Relaxed structures: HfP

One point defect at a time was put into HfP: Hf vacancy; P-on-Hf antisite. The perfect cell has 32 atoms. Its lattice was held, and the atoms relaxed.

HfP (P63/mmc), relaxed in r2SCAN:
{"group": "P6_3/mmc", "cell": {"a": 3.665, "c": 12.353}, "sites": [["Hf", "4f", "1/3", "2/3", 0.1161], ["P", "2a", 0, 0, 0], ["P", "2d", "1/3", "2/3", 0.75]]}

A neutral Hf vacancy in HfP (P63/mmc), 32-atom cell, relaxed in r2SCAN:
{"group": "P3m1", "cell": {"a": 7.33, "c": 12.353}, "sites": [["Hf", "1a", 0, 0, 0.1253], ["Hf", "1c", "2/3", "1/3", 0.6174], ["Hf", "1c", "2/3", "1/3", 0.8821], ["Hf", "3d", 0.0003, 0.5001, 0.3835], ["Hf", "3d", 0.0065, 0.5033, 0.119], ["Hf", "3d", 0.1657, 0.3314, 0.6163], ["Hf", "3d", 0.166, 0.332, 0.8823], ["P", "1a", 0, 0, 0.75], ["P", "1b", "1/3", "2/3", 0.5007], ["P", "1b", "1/3", "2/3", 0.9975], ["P", "1c", "2/3", "1/3", 0.2503], ["P", "3d", 0.1675, 0.335, 0.2496], ["P", "3d", 0.3246, 0.1623, 0.4953], ["P", "3d", 0.3326, 0.1663, 0.0018], ["P", "3d", 0.5005, 0.0011, 0.7497]]}

A neutral Hf vacancy in HfP (P63/mmc), 32-atom cell, relaxed in PBEsol:
{"group": "P3m1", "cell": {"a": 7.253, "c": 12.302}, "sites": [["Hf", "1a", 0, 0, 0.1234], ["Hf", "1c", "2/3", "1/3", 0.6151], ["Hf", "1c", "2/3", "1/3", 0.8825], ["Hf", "3d", 0, 0.5, 0.3838], ["Hf", "3d", 0.0062, 0.5031, 0.1193], ["Hf", "3d", 0.1658, 0.3317, 0.6166], ["Hf", "3d", 0.166, 0.3321, 0.8827], ["P", "1a", 0, 0, 0.7502], ["P", "1b", "1/3", "2/3", 0.5008], ["P", "1b", "1/3", "2/3", 0.9982], ["P", "1c", "2/3", "1/3", 0.2505], ["P", "3d", 0.1661, 0.3322, 0.251], ["P", "3d", 0.3193, 0.1596, 0.4935], ["P", "3d", 0.3332, 0.1666, 0.0021], ["P", "3d", 0.501, 0.0021, 0.7494]]}

A neutral P-on-Hf antisite in HfP (P63/mmc), 32-atom cell, relaxed in r2SCAN:
{"group": "P3m1", "cell": {"a": 7.33, "c": 12.353}, "sites": [["Hf", "1a", 0, 0, 0.1101], ["Hf", "1c", "2/3", "1/3", 0.619], ["Hf", "1c", "2/3", "1/3", 0.8854], ["Hf", "3d", 0.1668, 0.3336, 0.6195], ["Hf", "3d", 0.1681, 0.3363, 0.8856], ["Hf", "3d", 0.5018, 0.0035, 0.1177], ["Hf", "3d", 0.5025, 0.0051, 0.3889], ["P", "1a", 0, 0, 0.3257], ["P", "1a", 0, 0, 0.7531], ["P", "1b", "1/3", "2/3", 0.0035], ["P", "1b", "1/3", "2/3", 0.5024], ["P", "1c", "2/3", "1/3", 0.2535], ["P", "3d", 0.1677, 0.3353, 0.2532], ["P", "3d", 0.3211, 0.1605, 0.4995], ["P", "3d", 0.3343, 0.1671, 0.9997], ["P", "3d", 0.5008, 0.0015, 0.7516]]}

A neutral P-on-Hf antisite in HfP (P63/mmc), 32-atom cell, relaxed in PBEsol:
{"group": "P3m1", "cell": {"a": 7.253, "c": 12.302}, "sites": [["Hf", "1a", 0, 0, 0.1121], ["Hf", "1c", "2/3", "1/3", 0.616], ["Hf", "1c", "2/3", "1/3", 0.8853], ["Hf", "3d", 0.1671, 0.3342, 0.6195], ["Hf", "3d", 0.1681, 0.3361, 0.8856], ["Hf", "3d", 0.5017, 0.0035, 0.1181], ["Hf", "3d", 0.5023, 0.0046, 0.3888], ["P", "1a", 0, 0, 0.3319], ["P", "1a", 0, 0, 0.753], ["P", "1b", "1/3", "2/3", 0.0036], ["P", "1b", "1/3", "2/3", 0.5024], ["P", "1c", "2/3", "1/3", 0.2537], ["P", "3d", 0.1675, 0.3351, 0.2539], ["P", "3d", 0.3136, 0.1568, 0.4968], ["P", "3d", 0.334, 0.167, 0], ["P", "3d", 0.5015, 0.003, 0.7511]]}
